Relaxed structures: CuScSe2

The amount of Cd in CuScSe2 was varied, by putting it in place of one Sc atom in cells of 32 and 16 atoms. In each cell the atoms and the lattice relaxed.

CuScSe2 (I-42d), relaxed in r2SCAN (VASP):
{"group": "I-42d", "cell": {"a": 5.731, "c": 11.82}, "sites": [["Cu", "4a", 0, 0, 0], ["Sc", "4b", 0, 0, 0.5], ["Se", "8d", 0.2289, 0.25, 0.125]]}

Cd substituting for Sc in CuScSe2 (I-42d), 12.5% Cd, spin-polarized, relaxed in r2SCAN (VASP):
{"group": "I-4", "cell": {"a": 8.117, "c": 23.637}, "sites": [["Cd", "2a", 0, 0, 0], ["Cu", "4e", 0, 0, 0.2484], ["Cu", "4f", 0, 0.5, 0.5026], ["Cu", "8g", 0.2448, 0.7507, 0.6251], ["Sc", "2b", 0, 0, 0.5], ["Sc", "2c", 0, 0.5, 0.25], ["Sc", "2d", 0, 0.5, 0.75], ["Sc", "8g", 0.2493, 0.2504, 0.1247], ["Se", "8g", 0.0078, 0.7625, 0.6885], ["Se", "8g", 0.0109, 0.2618, 0.4382], ["Se", "8g", 0.012, 0.2658, 0.9353], ["Se", "8g", 0.0129, 0.7592, 0.1869]]}

Cd substituting for Sc in CuScSe2 (I-42d), 12.5% Cd, spin-polarized, relaxed in PBEsol (GPAW) (doubtful):
{"group": "I-4", "cell": {"a": 7.995, "c": 23.672}, "sites": [["Cd", "2a", 0, 0, 0], ["Cu", "4e", 0, 0, 0.2471], ["Cu", "4f", 0, 0.5, 0.5021], ["Cu", "8g", 0.2426, 0.7517, 0.6253], ["Sc", "2b", 0, 0, 0.5], ["Sc", "2c", 0, 0.5, 0.25], ["Sc", "2d", 0, 0.5, 0.75], ["Sc", "8g", 0.2492, 0.7507, 0.3752], ["Se", "8g", 0.0082, 0.7645, 0.6891], ["Se", "8g", 0.0116, 0.2628, 0.4383], ["Se", "8g", 0.0137, 0.2662, 0.9356], ["Se", "8g", 0.0138, 0.7589, 0.1862]]}

Cd substituting for Sc in CuScSe2 (I-42d), 25% Cd, relaxed in r2SCAN (VASP):
16
Lattice="-2.8638 2.878 -5.978 2.8638 -2.878 -5.978 -5.6607 -5.6893 0" pbc="T T T"
Se -4.393 -4.246 -10.469
Se -1.268 -1.444 -10.469
Sc -2.83 -5.684 -8.98
Sc -2.831 -0.005 -8.98
Se -7.124 -4.085 -7.516
Se 1.464 -1.604 -7.516
Se -1.417 -4.152 -7.44
Se -4.243 -1.538 -7.44
Cd 0 0 -6.007
Cu -2.83 -2.845 -5.923
Se -4.096 -4.234 -4.437
Se -1.565 -1.455 -4.437
Cu -2.834 -5.67 -2.988
Cu -2.827 -0.019 -2.988
Sc -2.83 -2.845 -0.013
Cu 0 0 -0.045

Cd substituting for Sc in CuScSe2 (I-42d), 25% Cd, relaxed in PBEsol (GPAW):
16
Lattice="-2.8402 2.8662 -5.955 2.8402 -2.8662 -5.955 -5.5416 -5.5937 0" pbc="T T T"
Se -4.316 -4.16 -10.428
Se -1.225 -1.433 -10.428
Sc -2.742 -5.582 -8.968
Sc -2.799 -0.011 -8.968
Se -7.011 -4.006 -7.483
Se 1.47 -1.588 -7.483
Se -1.377 -4.077 -7.395
Se -4.165 -1.517 -7.395
Cd 0 0 -6.016
Cu -2.771 -2.797 -5.884
Se -4.01 -4.185 -4.41
Se -1.531 -1.408 -4.41
Cu -2.748 -5.597 -2.969
Cu -2.794 0.003 -2.969
Sc -2.771 -2.797 -0.034
Cu 0 0 -0.041
